Relaxed structures: CdHgSe2

The amount of Bi in CdHgSe2 was varied, by putting it in place of one Se atom (next to 1 Cd and 3 Hg) in cells of 32, 16 and 8 atoms. In each cell the atoms and the lattice relaxed.

Bi substituting for Se (next to 1 Cd and 3 Hg) in CdHgSe2 (Pmn21), 6.25% Bi, relaxed in r2SCAN (VASP):
32
Lattice="0 8.7204 6.2385 0 -8.7437 6.2713 8.7108 -0.0116 6.2549" pbc="T T T"
Cd 2.178 -1.091 3.123
Se 2.178 -3.258 4.702
Se 2.178 1.021 4.748
Cd 4.406 1.093 6.218
Hg 0.002 -3.356 6.265
Hg 4.354 -3.356 6.265
Hg 0.128 5.387 6.32
Se 4.377 -5.545 7.793
Se 4.425 -1.083 7.765
Se 8.687 -1.103 7.892
Se 4.374 3.203 7.861
Cd 2.178 -0.748 9.099
Hg 2.178 -5.588 9.388
Hg 6.505 -5.401 9.425
Cd 6.523 -1.12 9.432
Hg 2.178 3.285 9.4
Hg 6.562 3.331 9.408
Bi 2.178 -3.131 10.73
Se 6.551 -7.655 10.947
Se 6.516 1.077 10.931
Se 6.509 -3.274 11.003
Se 2.178 1.094 10.997
Se 6.558 5.458 10.986
Cd 8.678 -7.75 12.523
Cd 4.388 0.982 12.507
Cd 8.661 1.081 12.473
Hg 4.227 -3.357 12.592
Se 8.689 -5.556 14.048
Se 8.641 -1.095 14.02
Se 4.379 -1.114 14.146
Se 8.692 3.191 14.115
Cd 6.544 -1.132 15.687

Bi substituting for Se (next to 1 Cd and 3 Hg) in CdHgSe2 (Pmn21), 6.25% Bi, relaxed in PBEsol (VASP):
32
Lattice="0 8.6678 6.1863 0 -8.6757 6.1976 8.6616 -0.004 6.192" pbc="T T T"
Cd 2.165 -1.091 3.083
Se 2.165 -3.238 4.641
Se 2.165 1.021 4.677
Hg 0.013 -3.298 6.202
Hg 4.317 -3.298 6.202
Cd 4.356 1.093 6.159
Hg 0.02 5.39 6.269
Se 4.346 -5.483 7.706
Se 4.388 -1.067 7.695
Se 8.633 -1.072 7.805
Se 4.351 3.199 7.771
Cd 2.165 -0.809 9.066
Hg 2.165 -5.51 9.278
Hg 6.465 -5.399 9.312
Cd 6.478 -1.097 9.333
Hg 2.165 3.27 9.288
Hg 6.527 3.273 9.307
Bi 2.165 -3.129 10.709
Se 6.507 -7.599 10.841
Se 6.485 1.073 10.835
Se 6.495 -3.256 10.864
Se 2.165 1.107 10.871
Se 6.497 5.416 10.858
Cd 8.643 -7.657 12.382
Cd 4.35 1.015 12.377
Cd 8.636 1.089 12.351
Hg 4.311 -3.285 12.467
Se 8.646 -5.487 13.898
Se 8.605 -1.071 13.887
Se 4.36 -1.076 13.997
Se 8.641 3.195 13.963
Cd 6.514 -1.101 15.525

Bi substituting for Se (next to 1 Cd and 3 Hg) in CdHgSe2 (Pmn21), 6.25% Bi, relaxed in PBE (CP2K):
32
Lattice="0 8.8768 6.3277 0 -8.8777 6.329 8.8543 -0.0004 6.3283" pbc="T T T"
Cd 2.214 -1.107 3.164
Se 2.214 -3.312 4.734
Se 2.214 1.048 4.784
Hg 0.007 -3.368 6.328
Hg 4.421 -3.368 6.328
Cd 4.449 1.113 6.299
Hg 0.002 5.536 6.423
Se 4.448 -5.608 7.863
Se 4.477 -1.088 7.873
Se 4.445 3.273 7.935
Se 8.831 -1.079 7.981
Cd 2.214 -0.831 9.281
Hg 2.214 -5.625 9.475
Hg 6.613 -5.538 9.512
Cd 6.626 -1.109 9.53
Hg 2.214 3.348 9.496
Hg 6.668 3.339 9.511
Bi 2.214 -3.211 10.964
Se 6.648 -7.784 11.083
Se 6.639 -3.324 11.08
Se 2.214 1.132 11.112
Se 6.634 1.093 11.082
Se 6.643 5.553 11.079
Cd 4.448 1.054 12.65
Cd 8.833 1.112 12.628
Cd 8.833 -7.823 12.65
Hg 4.425 -3.342 12.751
Se 8.833 -5.608 14.191
Se 8.804 -1.088 14.201
Se 4.451 -1.079 14.309
Se 8.836 3.272 14.264
Cd 6.656 -1.11 15.858

Bi substituting for Se (next to 1 Cd and 3 Hg) in CdHgSe2 (Pmn21), 12.5% Bi, relaxed in r2SCAN (VASP):
16
Lattice="-4.2831 -0.0091 -6.4494 4.2831 -0.0091 -6.4494 0 -8.7152 -0.0115" pbc="T T T"
Hg -0.016 -3.519 -12.787
Se 0.004 -5.662 -11.264
Se -0.039 -1.135 -11.303
Hg 2.142 -5.196 -9.652
Hg -2.142 -5.457 -9.635
Cd -2.142 -1.1 -9.646
Se 2.142 -7.512 -8.09
Bi 2.142 -2.922 -8.101
Se -2.142 -7.688 -8.049
Se -2.142 -3.303 -8.039
Cd 0.032 -7.744 -6.508
Hg 0.016 -3.51 -6.338
Se 0.039 -1.126 -4.854
Se -0.004 -5.653 -4.815
Cd -2.142 -0.63 -3.491
Cd -0.032 -7.735 -0.058

Bi substituting for Se (next to 1 Cd and 3 Hg) in CdHgSe2 (Pmn21), 12.5% Bi, relaxed in PBEsol (VASP):
16
Lattice="-4.2849 0.0002 -6.4172 4.2849 0.0002 -6.4172 0 -8.5761 0.0008" pbc="T T T"
Hg -0.009 -3.313 -12.722
Se -0.024 -5.488 -11.216
Se -0.052 -1.045 -11.225
Hg -2.142 -5.347 -9.581
Cd -2.142 -1.078 -9.571
Bi 2.142 -3.041 -8.097
Se -2.142 -7.528 -7.988
Se 2.142 -7.473 -8.021
Se -2.142 -3.226 -7.973
Cd 0.018 -7.557 -6.463
Hg 0.009 -3.313 -6.304
Se 0.024 -5.488 -4.799
Se 0.052 -1.045 -4.808
Cd -2.142 -0.774 -3.434
Hg -2.142 -5.333 -3.256
Cd -0.018 -7.557 -0.046

Bi substituting for Se (next to 1 Cd and 3 Hg) in CdHgSe2 (Pmn21), 12.5% Bi, relaxed in PBE (CP2K):
16
Lattice="-4.3821 0.0001 -6.5397 4.3821 0.0001 -6.5397 0 -8.8114 0.0009" pbc="T T T"
Hg 0 -3.392 -12.959
Se -0.013 -5.634 -11.439
Se -0.046 -1.06 -11.437
Hg -2.191 -5.501 -9.78
Cd -2.191 -1.091 -9.76
Se 2.191 -7.71 -8.16
Se -2.191 -3.307 -8.153
Bi 2.191 -3.142 -8.25
Se -2.191 -7.734 -8.143
Cd 0.011 -7.758 -6.582
Hg 0 -3.393 -6.42
Se 0.013 -5.634 -4.9
Se 0.046 -1.061 -4.897
Cd -2.191 -0.81 -3.493
Hg -2.191 -5.503 -3.292
Cd -0.011 -7.758 -0.042

Bi substituting for Se (next to 1 Cd and 3 Hg) in CdHgSe2 (Pmn21), 25% Bi, relaxed in r2SCAN (VASP):
8
Lattice="-4.1621 0 0 0 -0.0103 -6.471 0 -9.0504 -0.0137" pbc="T T T"
Hg 0 -4.142 -6.406
Se 0 -1.264 -4.881
Se 0 -6.105 -4.749
Cd -2.081 -0.504 -3.479
Hg -2.081 -5.28 -3.171
Se -2.081 -7.759 -1.613
Bi -2.081 -2.993 -1.594
Cd 0 -8.196 -0.046

Bi substituting for Se (next to 1 Cd and 3 Hg) in CdHgSe2 (Pmn21), 25% Bi, relaxed in PBEsol (VASP):
8
Lattice="-4.1466 0 0 0 0.005 -6.4261 0 -8.8979 0.0077" pbc="T T T"
Hg 0 -3.907 -6.274
Se 0 -1.246 -4.889
Se 0 -5.949 -4.719
Cd -2.073 -0.581 -3.449
Hg -2.073 -5.272 -3.105
Se -2.073 -7.65 -1.606
Bi -2.073 -2.949 -1.599
Cd 0 -8.016 -0.033

Bi substituting for Se (next to 1 Cd and 3 Hg) in CdHgSe2 (Pmn21), 25% Bi, relaxed in PBE (CP2K):
8
Lattice="-4.2581 0 0 0 0.0037 -6.5685 0 -9.1832 0.0059" pbc="T T T"
Hg 0 -4.042 -6.432
Se 0 -1.225 -4.976
Se 0 -6.119 -4.839
Cd -2.129 -0.591 -3.52
Hg -2.129 -5.48 -3.175
Bi -2.129 -3.085 -1.659
Se -2.129 -7.927 -1.624
Cd 0 -8.249 -0.027
